Relaxed structures: In4NP3

In In4NP3, one N atom in 4 was replaced by O, Si or S. All runs used one cell of 32 atoms, in which the atoms and the lattice relaxed.

In4NP3 (Pmm2), relaxed in r2SCAN+D3(BJ)-ATM (our DFT code):
{"group": "Pmm2", "cell": {"a": 3.994, "b": 8.067, "c": 5.608}, "sites": [["In", "1a", 0, 0, 0.0577], ["In", "1b", 0, 0.5, 0.9774], ["In", "2h", 0.5, 0.2219, 0.4783], ["N", "1c", 0.5, 0, 0.2527], ["P", "1d", 0.5, 0.5, 0.2516], ["P", "2g", 0, 0.2321, 0.752]]}

In4NP3 (Pmm2), relaxed in HSE06 (our DFT code):
{"group": "Pmm2", "cell": {"a": 4.014, "b": 8.07, "c": 5.604}, "sites": [["In", "1a", 0, 0, 0.0553], ["In", "1b", 0, 0.5, 0.9799], ["In", "2h", 0.5, 0.2218, 0.4794], ["N", "1c", 0.5, 0, 0.253], ["P", "1d", 0.5, 0.5, 0.2507], ["P", "2g", 0, 0.2327, 0.7511]]}

In4NP3 (Pmm2), relaxed in LDA (CP2K):
{"group": "Pmm2", "cell": {"a": 3.964, "b": 8.005, "c": 5.576}, "sites": [["In", "1a", 0, 0, 0.0574], ["In", "1b", 0, 0.5, 0.9774], ["In", "2h", 0.5, 0.2221, 0.4786], ["N", "1c", 0.5, 0, 0.2524], ["P", "1d", 0.5, 0.5, 0.2515], ["P", "2g", 0, 0.2321, 0.752]]}

O substituting for N in In4NP3 (Pmm2), 1 in 4, relaxed in r2SCAN (our DFT code):
{"group": "Fmm2", "cell": {"a": 16.197, "b": 16.197, "c": 11.21}, "sites": [["In", "8c", 0, 0.1225, 0.1549], ["In", "8c", 0, 0.1339, 0.6546], ["In", "8d", 0.1101, 0, 0.3655], ["In", "8d", 0.1139, 0, 0.8635], ["In", "16e", 0.1112, 0.2487, 0.3644], ["In", "16e", 0.2488, 0.1252, 0.1137], ["N", "4a", 0, 0, 0.252], ["N", "8c", 0, 0.2457, 0.2525], ["O", "4a", 0, 0, 0.7537], ["P", "8b", 0.25, 0.25, 0.2497], ["P", "8d", 0.2485, 0, 0.2488], ["P", "16e", 0.1149, 0.1251, 0.9985], ["P", "16e", 0.1162, 0.1245, 0.5022]]}

O substituting for N in In4NP3 (Pmm2), 1 in 4, relaxed in PBEsol (our DFT code):
{"group": "Fmm2", "cell": {"a": 16.117, "b": 16.122, "c": 11.164}, "sites": [["In", "8c", 0, 0.1225, 0.1551], ["In", "8c", 0, 0.1338, 0.6551], ["In", "8d", 0.1101, 0, 0.3657], ["In", "8d", 0.114, 0, 0.8633], ["In", "16e", 0.1113, 0.2486, 0.3645], ["In", "16e", 0.2487, 0.1253, 0.1135], ["N", "4a", 0, 0, 0.2519], ["N", "8c", 0, 0.2456, 0.2524], ["O", "4a", 0, 0, 0.7525], ["P", "8b", 0.25, 0.25, 0.2499], ["P", "8d", 0.2483, 0, 0.2488], ["P", "16e", 0.1147, 0.1251, 0.9985], ["P", "16e", 0.1161, 0.1245, 0.5024]]}

O substituting for N in In4NP3 (Pmm2), 1 in 4, relaxed in r2SCAN+D3(BJ)-ATM (our DFT code):
{"group": "Fmm2", "cell": {"a": 16.142, "b": 16.148, "c": 11.162}, "sites": [["In", "8c", 0, 0.1102, 0.8844], ["In", "8c", 0, 0.114, 0.3868], ["In", "8d", 0.1226, 0, 0.095], ["In", "8d", 0.1336, 0, 0.5948], ["In", "16e", 0.1253, 0.2488, 0.1366], ["In", "16e", 0.2486, 0.1113, 0.8856], ["N", "4a", 0, 0, 0.9981], ["N", "8d", 0.2457, 0, 0.9976], ["O", "4a", 0, 0, 0.4969], ["P", "8b", 0.25, 0.25, 0.0001], ["P", "8c", 0, 0.2484, 0.0011], ["P", "16e", 0.1244, 0.116, 0.7475], ["P", "16e", 0.1251, 0.1148, 0.2515]]}

Si substituting for N in In4NP3 (Pmm2), 1 in 4, relaxed in r2SCAN (our DFT code):
{"group": "Fmm2", "cell": {"a": 16.216, "b": 16.28, "c": 11.442}, "sites": [["In", "8c", 0, 0.1085, 0.8837], ["In", "8c", 0, 0.1261, 0.3719], ["In", "8d", 0.1206, 0, 0.0976], ["In", "8d", 0.1427, 0, 0.6068], ["In", "16e", 0.1262, 0.2482, 0.633], ["In", "16e", 0.2494, 0.1114, 0.3883], ["N", "4a", 0, 0, 0.9978], ["N", "8d", 0.2422, 0, 0.9992], ["P", "8b", 0.25, 0.25, 0.4992], ["P", "8c", 0, 0.2442, 0.0001], ["P", "16e", 0.1273, 0.1177, 0.7538], ["P", "16e", 0.1278, 0.1186, 0.2453], ["Si", "4a", 0, 0, 0.5032]]}

Si substituting for N in In4NP3 (Pmm2), 1 in 4, relaxed in PBEsol (our DFT code):
{"group": "Fmm2", "cell": {"a": 16.125, "b": 16.204, "c": 11.406}, "sites": [["In", "8c", 0, 0.1085, 0.8837], ["In", "8c", 0, 0.126, 0.3721], ["In", "8d", 0.1205, 0, 0.0973], ["In", "8d", 0.1431, 0, 0.6065], ["In", "16e", 0.1262, 0.2482, 0.6334], ["In", "16e", 0.2495, 0.1114, 0.3885], ["N", "4a", 0, 0, 0.9979], ["N", "8d", 0.242, 0, 0.9992], ["P", "8b", 0.25, 0.25, 0.4989], ["P", "8c", 0, 0.2442, 0.9999], ["P", "16e", 0.1273, 0.1175, 0.7535], ["P", "16e", 0.1279, 0.1184, 0.2454], ["Si", "4a", 0, 0, 0.5038]]}

Si substituting for N in In4NP3 (Pmm2), 1 in 4, relaxed in r2SCAN+D3(BJ)-ATM (our DFT code):
{"group": "Fmm2", "cell": {"a": 16.159, "b": 16.224, "c": 11.401}, "sites": [["In", "8c", 0, 0.1086, 0.8836], ["In", "8c", 0, 0.1261, 0.372], ["In", "8d", 0.1205, 0, 0.0974], ["In", "8d", 0.1428, 0, 0.6067], ["In", "16e", 0.1262, 0.2482, 0.6331], ["In", "16e", 0.2494, 0.1115, 0.3884], ["N", "4a", 0, 0, 0.9979], ["N", "8d", 0.2421, 0, 0.9993], ["P", "8b", 0.25, 0.25, 0.499], ["P", "8c", 0, 0.2442, 0], ["P", "16e", 0.1273, 0.1177, 0.7538], ["P", "16e", 0.1278, 0.1185, 0.2453], ["Si", "4a", 0, 0, 0.5035]]}

S substituting for N in In4NP3 (Pmm2), 1 in 4, relaxed in r2SCAN (our DFT code):
{"group": "Fmm2", "cell": {"a": 16.292, "b": 16.346, "c": 11.367}, "sites": [["In", "8c", 0, 0.1199, 0.1562], ["In", "8c", 0, 0.1489, 0.6397], ["In", "8d", 0.1088, 0, 0.3667], ["In", "8d", 0.1278, 0, 0.8794], ["In", "16e", 0.1118, 0.2496, 0.3618], ["In", "16e", 0.2497, 0.1268, 0.1166], ["N", "4a", 0, 0, 0.2536], ["N", "8c", 0, 0.2423, 0.2522], ["P", "8b", 0.25, 0.25, 0.2506], ["P", "8d", 0.2451, 0, 0.2478], ["P", "16e", 0.1163, 0.1275, 0.0021], ["P", "16e", 0.1183, 0.1265, 0.4984], ["S", "4a", 0, 0, 0.7453]]}

S substituting for N in In4NP3 (Pmm2), 1 in 4, relaxed in PBEsol (our DFT code):
{"group": "Fmm2", "cell": {"a": 16.213, "b": 16.267, "c": 11.314}, "sites": [["In", "8c", 0, 0.1198, 0.1563], ["In", "8c", 0, 0.1488, 0.64], ["In", "8d", 0.1089, 0, 0.3668], ["In", "8d", 0.1276, 0, 0.879], ["In", "16e", 0.1118, 0.2494, 0.362], ["In", "16e", 0.2495, 0.1268, 0.1164], ["N", "4a", 0, 0, 0.2535], ["N", "8c", 0, 0.242, 0.2522], ["P", "8b", 0.25, 0.25, 0.2509], ["P", "8d", 0.2449, 0, 0.2478], ["P", "16e", 0.116, 0.1276, 0.002], ["P", "16e", 0.1183, 0.1263, 0.4986], ["S", "4a", 0, 0, 0.7445]]}

S substituting for N in In4NP3 (Pmm2), 1 in 4, relaxed in r2SCAN+D3(BJ)-ATM (our DFT code):
{"group": "Fmm2", "cell": {"a": 16.239, "b": 16.292, "c": 11.32}, "sites": [["In", "8c", 0, 0.1199, 0.1564], ["In", "8c", 0, 0.1488, 0.64], ["In", "8d", 0.1089, 0, 0.3667], ["In", "8d", 0.1278, 0, 0.8792], ["In", "16e", 0.1119, 0.2495, 0.3618], ["In", "16e", 0.2496, 0.1268, 0.1164], ["N", "4a", 0, 0, 0.2535], ["N", "8c", 0, 0.2421, 0.2522], ["P", "8b", 0.25, 0.25, 0.2507], ["P", "8d", 0.245, 0, 0.2478], ["P", "16e", 0.1162, 0.1276, 0.0021], ["P", "16e", 0.1182, 0.1264, 0.4985], ["S", "4a", 0, 0, 0.7448]]}

S substituting for N in In4NP3 (Pmm2), 1 in 4, relaxed in HSE06 (our DFT code):
{"group": "Fmm2", "cell": {"a": 16.247, "b": 16.337, "c": 11.357}, "sites": [["In", "8c", 0, 0.12, 0.1564], ["In", "8c", 0, 0.1488, 0.6401], ["In", "8d", 0.1088, 0, 0.3666], ["In", "8d", 0.1278, 0, 0.8794], ["In", "16e", 0.1117, 0.2495, 0.3622], ["In", "16e", 0.2497, 0.1268, 0.1165], ["N", "4a", 0, 0, 0.2536], ["N", "8c", 0, 0.2424, 0.2523], ["P", "8b", 0.25, 0.25, 0.2503], ["P", "8d", 0.2451, 0, 0.2475], ["P", "16e", 0.1163, 0.1275, 0.002], ["P", "16e", 0.1182, 0.1264, 0.4983], ["S", "4a", 0, 0, 0.7453]]}

S substituting for N in In4NP3 (Pmm2), 1 in 4, relaxed in LDA (CP2K):
{"group": "Fmm2", "cell": {"a": 16.112, "b": 16.167, "c": 11.242}, "sites": [["In", "8c", 0, 0.1198, 0.1559], ["In", "8c", 0, 0.1484, 0.6403], ["In", "8d", 0.1091, 0, 0.3671], ["In", "8d", 0.1274, 0, 0.8788], ["In", "16e", 0.112, 0.2494, 0.3622], ["In", "16e", 0.2494, 0.1268, 0.1164], ["N", "4a", 0, 0, 0.2533], ["N", "8c", 0, 0.2417, 0.2521], ["P", "8b", 0.25, 0.25, 0.2508], ["P", "8d", 0.2449, 0, 0.2478], ["P", "16e", 0.116, 0.1276, 0.002], ["P", "16e", 0.1183, 0.1263, 0.4987], ["S", "4a", 0, 0, 0.7441]]}
